Relaxed structures: CaNi6As4

In CaNi6As4, one Ni atom in 18 (11-fold site) was replaced by Cu or Zn. All runs used one cell of 33 atoms, in which the atoms and the lattice relaxed.

CaNi6As4 (P-6m2), relaxed in r2SCAN:
{"group": "P-6m2", "cell": {"a": 6.835, "c": 3.717}, "sites": [["As", "1e", "2/3", "1/3", 0], ["As", "3k", 0.1862, 0.3724, 0.5], ["Ca", "1a", 0, 0, 0], ["Ni", "3j", 0.0794, 0.5397, 0], ["Ni", "3k", 0.4104, 0.2052, 0.5]]}

CaNi6As4 (P-6m2), relaxed in PBEsol:
{"group": "P-6m2", "cell": {"a": 6.783, "c": 3.704}, "sites": [["As", "1c", "1/3", "2/3", 0], ["As", "3k", 0.3743, 0.1872, 0.5], ["Ca", "1a", 0, 0, 0], ["Ni", "3j", 0.5388, 0.0777, 0], ["Ni", "3k", 0.2054, 0.4107, 0.5]]}

CaNi6As4 (P-6m2), relaxed in HSE06:
{"group": "P-6m2", "cell": {"a": 6.828, "c": 3.686}, "sites": [["As", "1c", "1/3", "2/3", 0], ["As", "3k", 0.3733, 0.1867, 0.5], ["Ca", "1a", 0, 0, 0], ["Ni", "3j", 0.5407, 0.0814, 0], ["Ni", "3k", 0.2053, 0.4105, 0.5]]}

Cu substituting for Ni (11-fold site) in CaNi6As4 (P-6m2), 1 in 18, relaxed in r2SCAN:
33
Lattice="3.4373 5.9536 -3.7392 3.3937 -5.9254 -3.7346 -6.8284 -0.0237 -3.7346" pbc="T T T"
Cu -1.347 -3.186 -7.471
Ni 1.245 -3.192 -7.469
Ca -0.01 -0.017 -7.458
Ni 3.429 0.478 -7.457
Ni -2.088 2.724 -7.49
Ni 2.129 2.742 -7.473
As -3.358 3.741 -5.653
As -1.523 -4.885 -5.554
As 1.48 -4.809 -5.606
Ni -3.414 -3.521 -5.595
Ni 3.416 -3.483 -5.605
As 0.036 -2.19 -5.56
Ni -4.74 -1.262 -5.587
Ni -2.102 -1.238 -5.602
Ni 2.118 -1.186 -5.62
Ni 4.738 -1.205 -5.612
As -4.912 1.043 -5.646
As -1.922 1.102 -5.601
As 1.912 1.124 -5.609
As 4.94 1.119 -5.606
Ni -0.001 2.438 -5.607
As 3.422 3.739 -5.602
Ni -1.274 4.706 -5.606
Ni 1.327 4.739 -5.604
Ni 3.429 0.494 -3.753
Ni 1.289 -3.214 -3.719
As -3.412 -1.986 -3.733
As 3.358 -1.937 -3.736
Ca -0.014 0.01 -3.736
Ni -3.44 0.497 -3.738
Ni 2.129 2.742 -3.739
As 0.016 3.951 -3.739
Ca 0.012 0.02 -0.015

Cu substituting for Ni (11-fold site) in CaNi6As4 (P-6m2), 1 in 18, relaxed in PBEsol:
33
Lattice="3.4071 5.9013 -3.7264 3.3724 -5.8784 -3.7219 -6.777 -0.0186 -3.7219" pbc="T T T"
Ni -2.061 2.709 -7.463
Cu -1.334 -3.159 -7.445
Ni 1.255 -3.16 -7.444
Ca -0.008 -0.015 -7.434
Ni 3.405 0.456 -7.432
As 1.461 -4.771 -5.587
Ni -3.389 -3.482 -5.58
Ni 3.383 -3.455 -5.582
Ni -4.7 -1.24 -5.565
Ni -2.092 -1.218 -5.587
Ni 2.098 -1.185 -5.604
Ni 4.695 -1.2 -5.589
As -4.871 1.053 -5.627
As -1.913 1.105 -5.582
As 1.909 1.116 -5.589
As 4.891 1.112 -5.587
Ni 0.003 2.42 -5.592
As -3.342 3.699 -5.632
As 3.397 3.693 -5.584
Ni -1.268 4.668 -5.587
Ni 1.315 4.692 -5.581
As -1.5 -4.831 -5.537
As 0.027 -2.184 -5.542
Ni -1.302 -3.181 -3.723
Ni 1.293 -3.184 -3.707
As -3.382 -1.964 -3.721
As 3.333 -1.922 -3.723
Ca -0.013 0.009 -3.723
Ni -3.411 0.477 -3.725
Ni 3.405 0.475 -3.74
Ni 2.105 2.721 -3.724
As 0.012 3.913 -3.726
Ca 0.011 0.017 -0.013

Cu substituting for Ni (11-fold site) in CaNi6As4 (P-6m2), 1 in 18, relaxed in HSE06:
33
Lattice="3.4372 5.9534 -3.7105 3.3831 -5.9208 -3.7084 -6.8192 -0.0305 -3.7084" pbc="T T T"
Cu -1.365 -3.179 -7.418
Ni 1.221 -3.194 -7.416
Ca -0.016 -0.023 -7.399
Ni 3.427 0.493 -7.398
Ni -2.095 2.71 -7.439
Ni 2.134 2.736 -7.41
As 0.027 3.955 -7.417
As 1.465 -4.798 -5.569
Ni -3.405 -3.528 -5.553
Ni 3.413 -3.475 -5.572
Ni -2.102 -1.247 -5.555
Ni 2.119 -1.183 -5.584
Ni 4.736 -1.207 -5.574
As -4.894 1.027 -5.615
As -1.931 1.101 -5.558
As 1.914 1.126 -5.568
As 4.934 1.121 -5.564
Ni -0.002 2.436 -5.56
As -3.335 3.735 -5.62
As 3.42 3.734 -5.56
Ni -1.261 4.698 -5.564
Ni 1.328 4.739 -5.569
As -1.518 -4.898 -5.506
As 0.047 -2.195 -5.512
Ni -4.735 -1.273 -5.543
Ni 1.272 -3.219 -3.69
As 3.339 -1.927 -3.709
Ca -0.017 0.011 -3.709
Ni -3.442 0.511 -3.71
Ni 3.425 0.51 -3.728
Ni 2.135 2.739 -3.718
As 0.026 3.953 -3.712
Ca 0.013 0.027 -0.019

Zn substituting for Ni (11-fold site) in CaNi6As4 (P-6m2), 1 in 18, relaxed in r2SCAN:
33
Lattice="3.4564 5.9867 -3.7617 3.3813 -5.9342 -3.7474 -6.8298 -0.0388 -3.7474" pbc="T T T"
Zn -1.349 -3.197 -7.5
Ni 1.207 -3.193 -7.501
Ca -0.014 -0.018 -7.477
Ni 3.447 0.485 -7.479
Ni -2.064 2.729 -7.535
Ni 2.136 -1.154 -5.668
As -4.915 0.996 -5.706
As -3.319 3.772 -5.721
As 1.461 -4.808 -5.628
Ni -3.417 -3.545 -5.614
Ni 3.417 -3.474 -5.622
Ni -4.757 -1.303 -5.584
Ni -2.108 -1.252 -5.629
Ni 4.748 -1.194 -5.637
As -1.93 1.109 -5.623
As 4.957 1.135 -5.633
As 1.921 1.152 -5.638
Ni 0.002 2.451 -5.633
As 3.424 3.756 -5.628
Ni -1.243 4.715 -5.633
Ni 1.34 4.769 -5.633
As -1.54 -4.937 -5.531
As 0.067 -2.166 -5.546
Ni -1.309 -3.225 -3.751
As 3.305 -1.902 -3.752
Ca -0.025 0.021 -3.752
Ni -3.456 0.522 -3.751
Ni 3.448 0.519 -3.788
Ni 2.144 2.755 -3.753
As 0.034 3.959 -3.759
Ni 1.28 -3.236 -3.716
As -3.407 -2 -3.745
Ca 0.014 0.03 -0.028

Zn substituting for Ni (11-fold site) in CaNi6As4 (P-6m2), 1 in 18, relaxed in PBEsol:
33
Lattice="3.4253 5.9328 -3.7497 3.3604 -5.8858 -3.7347 -6.7775 -0.0327 -3.7347" pbc="T T T"
Zn -1.343 -3.164 -7.474
Ni 1.222 -3.159 -7.473
Ca -0.01 -0.015 -7.454
Ni 3.424 0.459 -7.454
Ni -2.032 2.715 -7.509
Ni 2.111 -1.155 -5.659
As -4.875 1.011 -5.689
As -3.302 3.729 -5.701
As 1.441 -4.772 -5.609
Ni -3.389 -3.5 -5.604
Ni 3.377 -3.445 -5.593
Ni -4.716 -1.274 -5.555
Ni -2.1 -1.225 -5.621
Ni 4.703 -1.192 -5.61
As -1.919 1.115 -5.605
As 1.92 1.142 -5.62
As 4.91 1.127 -5.614
Ni 0.009 2.432 -5.622
As 3.402 3.709 -5.609
Ni -1.237 4.676 -5.614
Ni 1.329 4.718 -5.607
As -1.514 -4.881 -5.513
As 0.053 -2.16 -5.525
Ni 3.426 0.502 -3.775
Ni -1.3 -3.194 -3.742
Ni 1.284 -3.209 -3.704
As -3.371 -1.974 -3.733
As 3.267 -1.88 -3.74
Ca -0.025 0.021 -3.74
Ni -3.425 0.498 -3.741
Ni 2.122 2.732 -3.737
As 0.03 3.916 -3.746
Ca 0.014 0.026 -0.025

Zn substituting for Ni (11-fold site) in CaNi6As4 (P-6m2), 1 in 18, relaxed in HSE06:
33
Lattice="3.4564 5.9866 -3.7387 3.3692 -5.926 -3.7226 -6.8167 -0.0452 -3.7226" pbc="T T T"
Zn -1.362 -3.188 -7.451
Ni 1.184 -3.186 -7.454
Ni -2.071 2.711 -7.49
As 0.05 3.966 -7.457
Ca -0.018 -0.015 -7.421
Ni 3.448 0.509 -7.427
As -4.894 0.975 -5.676
As -3.292 3.766 -5.691
As 1.439 -4.791 -5.598
Ni -3.405 -3.553 -5.578
Ni 3.409 -3.462 -5.604
Ni -2.108 -1.256 -5.574
Ni 4.75 -1.191 -5.601
Ni 2.141 -1.14 -5.634
As -1.942 1.114 -5.581
As 4.95 1.14 -5.597
As 1.926 1.164 -5.602
Ni 0.005 2.452 -5.58
As 3.417 3.747 -5.593
Ni -1.228 4.707 -5.597
Ni 1.341 4.767 -5.614
As -1.532 -4.948 -5.488
As 0.083 -2.165 -5.503
Ni -4.753 -1.319 -5.544
Ni 3.442 0.531 -3.764
Ni -1.303 -3.227 -3.723
Ni 1.267 -3.236 -3.692
As 3.288 -1.891 -3.728
Ca -0.027 0.022 -3.728
Ni -3.459 0.532 -3.725
Ni 2.15 2.752 -3.733
As 0.053 3.971 -3.738
Ca 0.01 0.033 -0.035
